TaNb2CrN4 (P3m1)

This crystal was modelled from TaNb2MoN4 (P3m1; itself made from MoN by substitution) by replacing Mo by Cr.

Method
PBEsol: plane-wave DFT (Quantum ESPRESSO), gave the structure
PET-OMat-S: machine-learned potential, relaxed for itself

Computing times, on virtual CPUs of a shared server
Method | k-points | One run
PBEsol (Quantum ESPRESSO) | 13×13×3 | 2.4 min on 8 CPUs
PET-OMat-S | n/a | under 1 s on 1 CPU
One run is the wall time to compute the 8-atom cell from scratch, at fixed geometry with those k-points, plus any analysis of its bands, orbitals and charges, which differs between methods.

The density of states is a broadened average over interpolated bands, and can be 20% or more from the value at the Fermi level itself. The properties listed below are for a state with no moment on Cr.

Structure
The crystal is trigonal (P3m1). Its primitive cell in POSCAR format:
TaNb2CrN4
1.0
3.1749 0 0
-1.5874 2.7495 0
0 0 11.0574
N Nb Cr Ta
4 2 1 1
Direct
0.6667 0.3333 0.2791
0.3333 0.6667 0.0858
0.6667 0.3333 0.8337
0.3333 0.6667 0.5625
0.6667 0.3333 0.4672
0.3333 0.6667 0.737
0.3333 0.6667 0.275
0.6667 0.3333 0.01

Properties
Property | PBEsol | PET-OMat-S
Formation energy (eV/atom) | −0.830 | −0.701
Volume per atom (Å³) | 12.07 | 12.57
Density of states at E_F (states/eV per atom) | 0.52 | n/a

It has no band gap in PBEsol.

Stability
At 0 K, PET-OMat-S finds it unstable against strain.